Relaxed structures: TiV2Co6Sn3

Hydrostatic pressure was applied to TiV2Co6Sn3. The atoms and the lattice relaxed at each pressure.

TiV2Co6Sn3 (Immm), spin-polarized, relaxed in r2SCAN:
{"group": "Immm", "cell": {"a": 4.233, "b": 6.039, "c": 12.705}, "sites": [["Co", "4h", 0, 0.2492, 0.5], ["Co", "8l", 0, 0.2504, 0.1668], ["Sn", "2d", 0, 0.5, 0], ["Sn", "4j", 0, 0.5, 0.3323], ["Ti", "2a", 0, 0, 0], ["V", "4i", 0, 0, 0.334]]}

TiV2Co6Sn3 (Immm), spin-polarized, relaxed in PBEsol:
{"group": "Immm", "cell": {"a": 4.207, "b": 5.977, "c": 12.623}, "sites": [["Co", "4h", 0, 0.2483, 0.5], ["Co", "8l", 0, 0.2507, 0.167], ["Sn", "2d", 0, 0.5, 0], ["Sn", "4j", 0, 0.5, 0.3327], ["Ti", "2a", 0, 0, 0], ["V", "4i", 0, 0, 0.333]]}

TiV2Co6Sn3 (Immm), at 4 GPa, spin-polarized, relaxed in r2SCAN:
{"group": "Immm", "cell": {"a": 4.203, "b": 5.998, "c": 12.617}, "sites": [["Co", "4h", 0, 0.2494, 0.5], ["Co", "8l", 0, 0.2503, 0.1668], ["Sn", "2d", 0, 0.5, 0], ["Sn", "4j", 0, 0.5, 0.3322], ["Ti", "2a", 0, 0, 0], ["V", "4i", 0, 0, 0.334]]}

TiV2Co6Sn3 (Immm), at 4 GPa, spin-polarized, relaxed in PBEsol:
{"group": "Immm", "cell": {"a": 4.18, "b": 5.937, "c": 12.539}, "sites": [["Co", "4h", 0, 0.248, 0.5], ["Co", "8l", 0, 0.2509, 0.1671], ["Sn", "2d", 0, 0.5, 0], ["Sn", "4j", 0, 0.5, 0.3328], ["Ti", "2a", 0, 0, 0], ["V", "4i", 0, 0, 0.333]]}

TiV2Co6Sn3 (Immm), at 8 GPa, spin-polarized, relaxed in r2SCAN:
{"group": "Immm", "cell": {"a": 4.177, "b": 5.96, "c": 12.537}, "sites": [["Co", "4h", 0, 0.2495, 0.5], ["Co", "8l", 0, 0.2502, 0.1667], ["Sn", "2d", 0, 0.5, 0], ["Sn", "4j", 0, 0.5, 0.3321], ["Ti", "2a", 0, 0, 0], ["V", "4i", 0, 0, 0.334]]}

TiV2Co6Sn3 (Immm), at 8 GPa, spin-polarized, relaxed in PBEsol:
{"group": "Immm", "cell": {"a": 4.154, "b": 5.903, "c": 12.461}, "sites": [["Co", "4h", 0, 0.2479, 0.5], ["Co", "8l", 0, 0.2509, 0.1671], ["Sn", "2d", 0, 0.5, 0], ["Sn", "4j", 0, 0.5, 0.3329], ["Ti", "2a", 0, 0, 0], ["V", "4i", 0, 0, 0.333]]}

TiV2Co6Sn3 (Immm), at 16 GPa, spin-polarized, relaxed in r2SCAN:
{"group": "Immm", "cell": {"a": 4.13, "b": 5.893, "c": 12.397}, "sites": [["Co", "4h", 0, 0.2496, 0.5], ["Co", "8l", 0, 0.2502, 0.1667], ["Sn", "2d", 0, 0.5, 0], ["Sn", "4j", 0, 0.5, 0.3321], ["Ti", "2a", 0, 0, 0], ["V", "4i", 0, 0, 0.334]]}

TiV2Co6Sn3 (Immm), at 16 GPa, spin-polarized, relaxed in PBEsol:
{"group": "Immm", "cell": {"a": 4.107, "b": 5.842, "c": 12.321}, "sites": [["Co", "4h", 0, 0.2476, 0.5], ["Co", "8l", 0, 0.251, 0.1672], ["Sn", "2d", 0, 0.5, 0], ["Sn", "4j", 0, 0.5, 0.333], ["Ti", "2a", 0, 0, 0], ["V", "4i", 0, 0, 0.333]]}
